Relaxed structures: PbSeO3

Sheets with different numbers of layers were taken from layered PbSeO3, stacked as in the bulk. Each sheet stands free in vacuum, and its atoms and in-plane lattice relaxed.

PbSeO3 (P21/m), relaxed in rev-vdW-DF2 (VASP):
{"group": "P2_1/m", "cell": {"a": 4.522, "b": 5.563, "c": 6.615, "beta": 106.61}, "sites": [["O", "2e", 0.3093, 0.25, 0.8851], ["O", "4f", 0.1972, 0.5115, 0.3331], ["Pb", "2e", 0.3582, 0.75, 0.6966], ["Se", "2e", 0.0841, 0.75, 0.157]]}

A sheet of PbSeO3 (P21/m), 1 layer, relaxed in rev-vdW-DF2 (VASP):
10
Lattice="6.7597 0 0 0 5.8986 0 0 0 16.5437" pbc="T T F"
O 6.687 4.424 6.93
Pb 4.195 4.424 7.058
O 2.076 3.13 7.917
O 2.076 5.718 7.917
Se 5.821 1.475 8.256
Se 0.939 4.424 8.288
O 4.684 0.181 8.627
O 4.684 2.768 8.627
Pb 2.565 1.475 9.485
O 0.072 1.475 9.614

A sheet of PbSeO3 (P21/m), 2 layers, relaxed in rev-vdW-DF2 (VASP):
20
Lattice="6.7791 0 0 0 5.7342 0 0 0 20.7201" pbc="T T F"
O 6.709 4.301 6.735
Pb 4.162 4.301 6.994
O 2.078 2.995 7.797
O 2.078 5.606 7.797
Se 0.943 4.301 8.097
Se 5.856 1.434 8.339
O 4.743 0.118 8.675
O 4.743 2.749 8.675
Pb 2.575 1.434 9.566
O 0.002 1.434 9.772
O 1.71 4.301 10.948
Pb 5.917 4.301 11.155
O 3.749 2.985 12.045
O 3.749 5.616 12.045
Se 2.636 4.301 12.381
Se 0.77 1.434 12.623
O 6.414 0.128 12.923
O 6.414 2.739 12.923
Pb 4.33 1.434 13.726
O 1.783 1.434 13.985
